Relaxed structures: ZrVH4

In ZrVH4, a fraction x of the Zr atoms was replaced by Hf. Every composition used one cell of 12 atoms with 2 of these sites, and the atoms and the lattice relaxed.

HfVH4 (R-3m), spin-polarized, relaxed in PBE (VASP):
{"group": "R-3m", "cell": {"a": 3.187, "c": 15.686}, "sites": [["H", "6c", 0, 0, 0.1312], ["H", "6c", 0, 0, 0.3829], ["Hf", "3a", 0, 0, 0], ["V", "3b", 0, 0, 0.5]]}
